Relaxed structures: In2Tl2Al3Sb7

In In2Tl2Al3Sb7, every Sb atom was replaced by P, As or Bi. Each began in the structure of In2Tl2Al3Sb7, and the atoms and the lattice relaxed within its symmetry.

In2Tl2Al3P7 (R3m), relaxed in PBEsol (VASP):
{"group": "R3m", "cell": {"a": 4.053, "c": 69.753}, "sites": [["Al", "3a", 0, 0, 0.1463], ["Al", "3a", 0, 0, 0.5679], ["Al", "3a", 0, 0, 0.8572], ["In", "3a", 0, 0, 0.2814], ["In", "3a", 0, 0, 0.433], ["P", "3a", 0, 0, 0.0354], ["P", "3a", 0, 0, 0.1804], ["P", "3a", 0, 0, 0.3177], ["P", "3a", 0, 0, 0.4697], ["P", "3a", 0, 0, 0.6017], ["P", "3a", 0, 0, 0.7533], ["P", "3a", 0, 0, 0.8912], ["Tl", "3a", 0, 0, 0.7163], ["Tl", "3a", 0, 0, 0.9986]]}

In2Tl2Al3As7 (R3m), relaxed in PBEsol (VASP):
{"group": "R3m", "cell": {"a": 4.205, "c": 72.458}, "sites": [["Al", "3a", 0, 0, 0.1428], ["Al", "3a", 0, 0, 0.432], ["Al", "3a", 0, 0, 0.8538], ["As", "3a", 0, 0, 0.1088], ["As", "3a", 0, 0, 0.2467], ["As", "3a", 0, 0, 0.3982], ["As", "3a", 0, 0, 0.5305], ["As", "3a", 0, 0, 0.6823], ["As", "3a", 0, 0, 0.8197], ["As", "3a", 0, 0, 0.9646], ["In", "3a", 0, 0, 0.567], ["In", "3a", 0, 0, 0.7185], ["Tl", "3a", 0, 0, 0.0014], ["Tl", "3a", 0, 0, 0.2837]]}

In2Tl2Al3Bi7 (R3m), unstable to distortion according to a learned potential, relaxed in PBEsol (VASP):
{"group": "R3m", "cell": {"a": 4.652, "c": 80.608}, "sites": [["Al", "3a", 0, 0, 0.143], ["Al", "3a", 0, 0, 0.4318], ["Al", "3a", 0, 0, 0.8542], ["Bi", "3a", 0, 0, 0.1087], ["Bi", "3a", 0, 0, 0.247], ["Bi", "3a", 0, 0, 0.3976], ["Bi", "3a", 0, 0, 0.5311], ["Bi", "3a", 0, 0, 0.6821], ["Bi", "3a", 0, 0, 0.82], ["Bi", "3a", 0, 0, 0.9647], ["In", "3a", 0, 0, 0.5672], ["In", "3a", 0, 0, 0.7181], ["Tl", "3a", 0, 0, 0.0011], ["Tl", "3a", 0, 0, 0.2835]]}

In2Tl2Al3As7 (R3m), held on the lattice of In2Tl2Al3Sb7, relaxed in r2SCAN (VASP):
{"group": "R3m", "cell": {"a": 4.545, "c": 78.166}, "sites": [["Al", "3a", 0, 0, 0.1423], ["Al", "3a", 0, 0, 0.4317], ["Al", "3a", 0, 0, 0.8529], ["As", "3a", 0, 0, 0.109], ["As", "3a", 0, 0, 0.2459], ["As", "3a", 0, 0, 0.3985], ["As", "3a", 0, 0, 0.5301], ["As", "3a", 0, 0, 0.6831], ["As", "3a", 0, 0, 0.8195], ["As", "3a", 0, 0, 0.9646], ["In", "3a", 0, 0, 0.5667], ["In", "3a", 0, 0, 0.7194], ["Tl", "3a", 0, 0, 0.0025], ["Tl", "3a", 0, 0, 0.284]]}

In2Tl2Al3As7 (R3m), held on the lattice of In2Tl2Al3Sb7, relaxed in PBEsol (VASP):
{"group": "R3m", "cell": {"a": 4.527, "c": 77.746}, "sites": [["Al", "3a", 0, 0, 0.1424], ["Al", "3a", 0, 0, 0.4316], ["Al", "3a", 0, 0, 0.8532], ["As", "3a", 0, 0, 0.1088], ["As", "3a", 0, 0, 0.2462], ["As", "3a", 0, 0, 0.3982], ["As", "3a", 0, 0, 0.5304], ["As", "3a", 0, 0, 0.6827], ["As", "3a", 0, 0, 0.8196], ["As", "3a", 0, 0, 0.9646], ["In", "3a", 0, 0, 0.567], ["In", "3a", 0, 0, 0.719], ["Tl", "3a", 0, 0, 0.0023], ["Tl", "3a", 0, 0, 0.2841]]}
